Relaxed structures: In2GaAsSb2

In In2GaAsSb2, every Ga atom was replaced by B or Al. Each began in the structure of In2GaAsSb2, and the atoms and the lattice relaxed within its symmetry.

In2GaAsSb2 (Pm), relaxed in r2SCAN (VASP):
{"group": "Pm", "cell": {"a": 7.691, "b": 4.423, "c": 10.876, "beta": 90.01}, "sites": [["As", "1a", 0.0032, 0, 0.7533], ["As", "1a", 0.3448, 0, 0.0736], ["Ga", "1b", 0.4913, 0.5, 0.0083], ["Ga", "1b", 0.8305, 0.5, 0.3306], ["In", "1a", 0.0121, 0, 0.9975], ["In", "1a", 0.3341, 0, 0.3174], ["In", "1a", 0.679, 0, 0.6742], ["In", "1b", 0.1563, 0.5, 0.67], ["Sb", "1a", 0.6753, 0, 0.4132], ["Sb", "1b", 0.154, 0.5, 0.4099], ["Sb", "1b", 0.4973, 0.5, 0.7647], ["Sb", "1b", 0.8221, 0.5, 0.0873]]}

In2BAsSb2 (Pm), relaxed in r2SCAN (VASP):
{"group": "Pm", "cell": {"a": 7.432, "b": 4.169, "c": 10.42, "beta": 91.44}, "sites": [["As", "1a", 0.002, 0, 0.7606], ["As", "1a", 0.375, 0, 0.0593], ["B", "1b", 0.5059, 0.5, 0.0091], ["B", "1b", 0.8201, 0.5, 0.3255], ["In", "1a", 0.0184, 0, 0.01], ["In", "1a", 0.3313, 0, 0.3074], ["In", "1a", 0.6781, 0, 0.6715], ["In", "1b", 0.1602, 0.5, 0.6685], ["Sb", "1a", 0.6891, 0, 0.4018], ["Sb", "1b", 0.1187, 0.5, 0.3961], ["Sb", "1b", 0.5024, 0.5, 0.7873], ["Sb", "1b", 0.7987, 0.5, 0.1029]]}

In2AlAsSb2 (Pm), relaxed in PBE (VASP):
{"group": "Pm", "cell": {"a": 7.779, "b": 4.476, "c": 11.006, "beta": 90.08}, "sites": [["Al", "1b", 0.4886, 0.5, 0.9913], ["Al", "1b", 0.8322, 0.5, 0.6692], ["As", "1a", 0.0025, 0, 0.2471], ["As", "1a", 0.3452, 0, 0.9271], ["In", "1a", 0.011, 0, 0.0028], ["In", "1a", 0.3358, 0, 0.6822], ["In", "1a", 0.6778, 0, 0.3259], ["In", "1b", 0.1566, 0.5, 0.3299], ["Sb", "1a", 0.6768, 0, 0.5866], ["Sb", "1b", 0.156, 0.5, 0.5898], ["Sb", "1b", 0.4966, 0.5, 0.235], ["Sb", "1b", 0.8209, 0.5, 0.9132]]}

In2AlAsSb2 (Pm), relaxed in r2SCAN (VASP):
{"group": "Pm", "cell": {"a": 7.689, "b": 4.429, "c": 10.882, "beta": 90.09}, "sites": [["Al", "1b", 0.4879, 0.5, 0.9911], ["Al", "1b", 0.8321, 0.5, 0.6692], ["As", "1a", 0.0028, 0, 0.2473], ["As", "1a", 0.3449, 0, 0.9268], ["In", "1a", 0.0112, 0, 0.0032], ["In", "1a", 0.3357, 0, 0.6819], ["In", "1a", 0.6777, 0, 0.3255], ["In", "1b", 0.1564, 0.5, 0.3301], ["Sb", "1a", 0.6767, 0, 0.5862], ["Sb", "1b", 0.1566, 0.5, 0.5897], ["Sb", "1b", 0.4965, 0.5, 0.2352], ["Sb", "1b", 0.8214, 0.5, 0.9138]]}

In2AlAsSb2 (Pm), held on the lattice of In2GaAsSb2, relaxed in PBE (VASP):
{"group": "Pm", "cell": {"a": 7.785, "b": 4.483, "c": 11.005, "beta": 90.03}, "sites": [["Al", "1b", 0.4886, 0.5, 0.9913], ["Al", "1b", 0.8322, 0.5, 0.6692], ["As", "1a", 0.0025, 0, 0.2471], ["As", "1a", 0.3453, 0, 0.9271], ["In", "1a", 0.011, 0, 0.0027], ["In", "1a", 0.3357, 0, 0.6821], ["In", "1a", 0.6776, 0, 0.3258], ["In", "1b", 0.1564, 0.5, 0.3298], ["Sb", "1a", 0.6769, 0, 0.5866], ["Sb", "1b", 0.1561, 0.5, 0.5899], ["Sb", "1b", 0.4967, 0.5, 0.2351], ["Sb", "1b", 0.821, 0.5, 0.9133]]}

In2AlAsSb2 (Pm), held on the lattice of In2GaAsSb2, relaxed in r2SCAN (VASP):
{"group": "Pm", "cell": {"a": 7.695, "b": 4.422, "c": 10.874, "beta": 90.02}, "sites": [["Al", "1b", 0.4879, 0.5, 0.0089], ["Al", "1b", 0.8322, 0.5, 0.3307], ["As", "1a", 0.0027, 0, 0.7527], ["As", "1a", 0.3449, 0, 0.0732], ["In", "1a", 0.0112, 0, 0.9969], ["In", "1a", 0.3358, 0, 0.3181], ["In", "1a", 0.6778, 0, 0.6745], ["In", "1b", 0.1564, 0.5, 0.67], ["Sb", "1a", 0.6767, 0, 0.4138], ["Sb", "1b", 0.1566, 0.5, 0.4103], ["Sb", "1b", 0.4964, 0.5, 0.7648], ["Sb", "1b", 0.8213, 0.5, 0.0862]]}
